Crystal record: Zr3Pd4Bi3As (I222)

This crystal was modelled from Zr3Pd4Sb4 (I-42m) by replacing Sb by As, then replacing 75% of the As by Bi in an ordered pattern.

How was it computed?
We optimised the atoms and lattice with plane-wave r2SCAN in our DFT code, keeping the symmetry. We then ran G0W0@r2SCAN (VASP) on the result. For comparison we relaxed it with PBEsol (our DFT code).

Computing times, on virtual CPUs of a shared AMD EPYC server
Method | k-points | One run
r2SCAN (our DFT code) | 6×6×6 | 3 min on 1 CPU
PBEsol (our DFT code) | 6×6×6 | 93 s on 1 CPU
HSE06 (our DFT code) | 3×3×3 | 71 s on 2 CPUs
G0W0@r2SCAN (VASP) | 2×2×2 | not given
evGW@r2SCAN (VASP) | 2×2×2 | not given
One run is the wall time to compute the 11-atom cell from scratch, at fixed geometry with those k-points, plus any analysis of its bands, orbitals and charges, which differs between methods. Semilocal runs correct the energies, forces and stresses of HSE06 (our DFT code) for a coarse k-mesh, and a single run's time leaves them out.

The G0W0@r2SCAN gap is rough, as its basis and k-mesh aren't fully converged. Spin-orbit coupling is left out of the properties listed below, though the crystal holds Bi.

Where are the atoms?
The crystal is orthorhombic (I222). Its primitive cell in POSCAR format:
Zr3Pd4Bi3As
1.0
-3.1873 3.26 6.1608
3.1873 -3.26 6.1608
3.1873 3.26 -6.1608
Zr Pd As Bi
3 4 1 3
Direct
0 0 0
0.2475 0.7475 0.5
0.7525 0.2525 0.5
0.8965 0.3699 0.0171
0.6471 0.6301 0.5266
0.3529 0.8795 0.9829
0.1035 0.1205 0.4734
0 0.5 0.5
0.5 0 0.5
0.2677 0.2677 0
0.7323 0.7323 0

What does the calculation predict?
Band gap (eV): r2SCAN gives 0.44, G0W0@r2SCAN gives 0.62, PBEsol gives 0.35
Formation energy (eV/atom): r2SCAN gives −0.633, PBEsol gives −0.569
Volume per atom (Å³): r2SCAN gives 23.28, PBEsol gives 22.75
Bulk modulus (GPa): PBEsol gives 106

In r2SCAN the gap is indirect; the valence edge is mainly Zr d; the conduction edge is mainly Zr d and Pd d. evGW@r2SCAN tends to overestimate gaps. The self-consistent evGW@r2SCAN in the program VASP gives a band gap of 0.64 eV.

What is known of its stability?
At 0 K, r2SCAN finds no imaginary vibration at the zone centre. Its r2SCAN energy of mixing from Zr3Pd4As4 and Zr3Pd4Bi4 in the I-42m structure is +29 meV/atom.